Relaxed structures: CsO2

In strained CsO2, one O atom in 16 was replaced by N, F or S. All runs used one cell of 24 atoms, in which the atoms and the lattice normal to the strained plane relaxed.

N substituting for O in CsO2 (I4/mmm), under -2% of biaxial strain in the (001) plane, 1 in 16, relaxed in PBEsol:
{"group": "I4mm", "cell": {"a": 8.474, "c": 14.453}, "sites": [["Cs", "2a", 0, 0, 0.0031], ["Cs", "2a", 0, 0, 0.5324], ["Cs", "4b", 0, 0.5, 0.4863], ["Cs", "8c", 0.2397, 0.2397, 0.7461], ["N", "2a", 0, 0, 0.342], ["O", "2a", 0, 0, 0.2601], ["O", "2a", 0, 0, 0.7233], ["O", "2a", 0, 0, 0.8173], ["O", "4b", 0, 0.5, 0.1906], ["O", "4b", 0, 0.5, 0.2833], ["O", "8c", 0.2419, 0.2419, 0.4435], ["O", "8c", 0.2478, 0.2478, 0.5356]]}

N substituting for O in CsO2 (I4/mmm), under -2% of biaxial strain in the (001) plane, 1 in 16, relaxed in r2SCAN:
{"group": "I4mm", "cell": {"a": 8.474, "c": 14.741}, "sites": [["Cs", "2a", 0, 0, 0.002], ["Cs", "2a", 0, 0, 0.5359], ["Cs", "4b", 0, 0.5, 0.4852], ["Cs", "8c", 0.2409, 0.2409, 0.7451], ["N", "2a", 0, 0, 0.3468], ["O", "2a", 0, 0, 0.2671], ["O", "2a", 0, 0, 0.7246], ["O", "2a", 0, 0, 0.817], ["O", "4b", 0, 0.5, 0.1904], ["O", "4b", 0, 0.5, 0.2817], ["O", "8c", 0.2402, 0.2402, 0.4438], ["O", "8c", 0.2482, 0.2482, 0.5341]]}

F substituting for O in CsO2 (I4/mmm), under -2% of biaxial strain in the (001) plane, 1 in 16, relaxed in PBEsol:
{"group": "I4mm", "cell": {"a": 8.474, "c": 14.36}, "sites": [["Cs", "2a", 0, 0, 0.008], ["Cs", "2a", 0, 0, 0.5074], ["Cs", "4b", 0, 0.5, 0.4974], ["Cs", "8c", 0.2473, 0.2473, 0.2486], ["F", "2a", 0, 0, 0.3025], ["O", "2a", 0, 0, 0.1991], ["O", "2a", 0, 0, 0.7119], ["O", "2a", 0, 0, 0.804], ["O", "4b", 0, 0.5, 0.2011], ["O", "4b", 0, 0.5, 0.2935], ["O", "8c", 0.2476, 0.2476, 0.4524], ["O", "8c", 0.2484, 0.2484, 0.5449]]}

F substituting for O in CsO2 (I4/mmm), under -2% of biaxial strain in the (001) plane, 1 in 16, relaxed in r2SCAN:
{"group": "I4mm", "cell": {"a": 8.474, "c": 14.625}, "sites": [["Cs", "2a", 0, 0, 0.005], ["Cs", "2a", 0, 0, 0.5057], ["Cs", "4b", 0, 0.5, 0.4985], ["Cs", "8c", 0.2472, 0.2472, 0.249], ["F", "2a", 0, 0, 0.3014], ["O", "2a", 0, 0, 0.1993], ["O", "2a", 0, 0, 0.7095], ["O", "2a", 0, 0, 0.8001], ["O", "4b", 0, 0.5, 0.2031], ["O", "4b", 0, 0.5, 0.294], ["O", "8c", 0.2484, 0.2484, 0.4535], ["O", "8c", 0.2487, 0.2487, 0.5444]]}

S substituting for O in CsO2 (I4/mmm), under -2% of biaxial strain in the (001) plane, 1 in 16, relaxed in PBEsol:
{"group": "I4mm", "cell": {"a": 8.474, "c": 14.647}, "sites": [["Cs", "2a", 0, 0, 0.0143], ["Cs", "2a", 0, 0, 0.558], ["Cs", "4b", 0, 0.5, 0.4796], ["Cs", "8c", 0.2445, 0.2445, 0.7445], ["O", "2a", 0, 0, 0.2575], ["O", "2a", 0, 0, 0.7401], ["O", "2a", 0, 0, 0.8326], ["O", "4b", 0, 0.5, 0.1853], ["O", "4b", 0, 0.5, 0.2769], ["O", "8c", 0.2276, 0.2276, 0.4389], ["O", "8c", 0.239, 0.239, 0.5293], ["S", "2a", 0, 0, 0.3633]]}

S substituting for O in CsO2 (I4/mmm), under -2% of biaxial strain in the (001) plane, 1 in 16, relaxed in r2SCAN:
{"group": "I4mm", "cell": {"a": 8.474, "c": 14.933}, "sites": [["Cs", "2a", 0, 0, 0.0134], ["Cs", "2a", 0, 0, 0.5584], ["Cs", "4b", 0, 0.5, 0.4789], ["Cs", "8c", 0.2451, 0.2451, 0.744], ["O", "2a", 0, 0, 0.2594], ["O", "2a", 0, 0, 0.7404], ["O", "2a", 0, 0, 0.831], ["O", "4b", 0, 0.5, 0.1858], ["O", "4b", 0, 0.5, 0.2759], ["O", "8c", 0.2308, 0.2308, 0.4403], ["O", "8c", 0.2408, 0.2408, 0.5292], ["S", "2a", 0, 0, 0.3627]]}
